Computed properties of Mo3RhPt2 (P3m1)

This crystal was modelled from Ru3RhPt2 (P3m1; itself made from Ru by substitution) by replacing Ru by Mo.

How was it computed?
We optimised the atoms and lattice with plane-wave r2SCAN in our DFT code, keeping the symmetry. For comparison we relaxed it with the hybrid HSE06 (our DFT code), PBEsol (our DFT code) and the machine-learned potential MACE-MPA-0.

Computing times, on virtual CPUs of a shared AMD EPYC server
Method | k-points | One run
r2SCAN (our DFT code) | 16×16×3 | 93 s on 1 CPU
PBEsol (our DFT code) | 16×16×3 | 47 s on 1 CPU
rMS-RPBEl (VASP) | 16×16×3 | not given
r2SCAN (our DFT code, second run) | 16×16×3 | 63 s on 1 CPU
HSE06 (our DFT code) | 13×13×3 | 79 s on 6 CPUs
HISS (our DFT code) | 13×13×3 | 89 s on 6 CPUs
MACE-MPA-0 | n/a | under 1 s on 1 CPU
PBEsol+DMFT (w2dynamics) | 18×18×4 | not given
One run is the wall time to compute the 6-atom cell from scratch, at fixed geometry with those k-points, plus any analysis of its bands, orbitals and charges, which differs between methods. DMFT's k-points and times are for primitive cells, which can have fewer atoms, and one run covers its bands and all the iterations of its loop.

A machine-learned potential finds that this structure, once disturbed, distorts and gains at least 23 meV per atom. HSE06 tends to make a metal's bands too wide and its moments too large, so a GGA is often nearer to measurement. The density of states is a broadened average over interpolated bands, and can be 20% or more from the value at the Fermi level itself.

What does the calculation predict?
Property | r2SCAN | HSE06 | PBEsol | MACE-MPA-0
Formation energy (eV/atom) | 0.033 | 0.046 | 0.019 | 0.011
Volume per atom (Å³) | 15.31 | 15.13 | 15.02 | 15.46
Density of states at E_F (states/eV per atom) | 0.91 | 0.68 | 0.99 | n/a

It has no band gap in r2SCAN, and the states at the Fermi level are mainly Mo d and Pt d. It has none in HSE06 or HISS either. Dynamical mean-field theory (PBEsol+DMFT in w2dynamics; U = 3.2 eV and J = 0.53 eV on Mo d; U = 4.5 eV and J = 0.67 eV on Rh d) describes the paramagnet at 600 K. Such results depend on U and J. The paramagnet is a Fermi liquid. It has a mass enhancement of 1.1 and no large unscreened d moment.

What is known of its stability?
At 0 K, MACE-MPA-0 finds it unstable, with imaginary vibration at the zone centre (down to 55i cm⁻¹). In r2SCAN it is unstable against its elements.

Where are the atoms?
The crystal is trigonal (P3m1). Its primitive cell in POSCAR format:
Mo3RhPt2
1.0
2.7537 0 0
-1.3768 2.3847 0
0 0 13.99
Mo Rh Pt
3 1 2
Direct
0.6667 0.3333 0.0957
0.6667 0.3333 0.7426
0 0 0.9184
0 0 0.2453
0.6667 0.3333 0.4123
0 0 0.5858